Relaxed structures: ReAu3Cu

Biaxial strain was applied to ReAu3Cu in the (100) plane. Positive strain is tensile. Indices refer to the conventional cell of the ordered crystal (C2/c). The atoms and the rest of the lattice relaxed, so that the only stress is the imposed one.

ReAu3Cu (C2/c), spin-polarized, relaxed in HSE06 (doubtful):
{"group": "C2/c", "cell": {"a": 4.786, "b": 14.366, "c": 4.785, "beta": 99.63}, "sites": [["Au", "4e", 0, 0.0518, 0.75], ["Au", "4e", 0, 0.2489, 0.75], ["Au", "4e", 0, 0.4443, 0.75], ["Cu", "4e", 0, 0.3463, 0.25], ["Re", "4e", 0, 0.1505, 0.25]]}

ReAu3Cu (C2/c), -1% biaxial strain in the (100) plane, spin-polarized, relaxed in PBEsol:
{"group": "C2/c", "cell": {"a": 4.785, "b": 13.915, "c": 4.719, "beta": 101.54}, "sites": [["Au", "4e", 0, 0.0516, 0.75], ["Au", "4e", 0, 0.2482, 0.75], ["Au", "4e", 0, 0.4452, 0.75], ["Cu", "4e", 0, 0.3442, 0.25], ["Re", "4e", 0, 0.1508, 0.25]]}

ReAu3Cu (C2/c), -1% biaxial strain in the (100) plane, spin-polarized, relaxed in HSE06 (doubtful):
{"group": "C2/c", "cell": {"a": 4.812, "b": 14.226, "c": 4.739, "beta": 98.22}, "sites": [["Au", "4e", 0, 0.0517, 0.75], ["Au", "4e", 0, 0.2492, 0.75], ["Au", "4e", 0, 0.4447, 0.75], ["Cu", "4e", 0, 0.3466, 0.25], ["Re", "4e", 0, 0.1503, 0.25]]}

ReAu3Cu (C2/c), -2% biaxial strain in the (100) plane, spin-polarized, relaxed in PBEsol:
{"group": "C2/c", "cell": {"a": 4.811, "b": 13.774, "c": 4.672, "beta": 99.92}, "sites": [["Au", "4e", 0, 0.0515, 0.75], ["Au", "4e", 0, 0.2487, 0.75], ["Au", "4e", 0, 0.4456, 0.75], ["Cu", "4e", 0, 0.3448, 0.25], ["Re", "4e", 0, 0.1512, 0.25]]}

ReAu3Cu (C2/c), -3% biaxial strain in the (100) plane, spin-polarized, relaxed in PBEsol (doubtful: the cells may differ in a second way, such as a distortion that only some of them made, so their differences needn't come from the stated change):
{"group": "C2/c", "cell": {"a": 4.847, "b": 13.634, "c": 4.758, "beta": 103.89}, "sites": [["Au", "4e", 0, 0.0512, 0.75], ["Au", "4e", 0, 0.2488, 0.75], ["Au", "4e", 0, 0.4466, 0.75], ["Cu", "4e", 0, 0.3463, 0.25], ["Re", "4e", 0, 0.1525, 0.25]]}

ReAu3Cu (C2/c), -3% biaxial strain in the (100) plane, spin-polarized, relaxed in HSE06 (doubtful):
{"group": "C2/c", "cell": {"a": 4.905, "b": 13.939, "c": 4.758, "beta": 103.24}, "sites": [["Au", "4e", 0, 0.0513, 0.75], ["Au", "4e", 0, 0.2494, 0.75], ["Au", "4e", 0, 0.4459, 0.75], ["Cu", "4e", 0, 0.3477, 0.25], ["Re", "4e", 0, 0.1513, 0.25]]}

ReAu3Cu (C2/c), -3% biaxial strain in the (100) plane, other dimensions held, spin-polarized, relaxed in PBEsol:
{"group": "C2/c", "cell": {"a": 4.748, "b": 13.634, "c": 4.623, "beta": 102.18}, "sites": [["Au", "4e", 0, 0.0517, 0.75], ["Au", "4e", 0, 0.249, 0.75], ["Au", "4e", 0, 0.446, 0.75], ["Cu", "4e", 0, 0.3468, 0.25], ["Re", "4e", 0, 0.1529, 0.25]]}

ReAu3Cu (C2/c), -3% biaxial strain in the (100) plane, other dimensions held, spin-polarized, relaxed in HSE06 (doubtful):
{"group": "C2/c", "cell": {"a": 4.781, "b": 13.939, "c": 4.64, "beta": 99.21}, "sites": [["Au", "4e", 0, 0.0517, 0.75], ["Au", "4e", 0, 0.2498, 0.75], ["Au", "4e", 0, 0.4457, 0.75], ["Cu", "4e", 0, 0.3477, 0.25], ["Re", "4e", 0, 0.1511, 0.25]]}
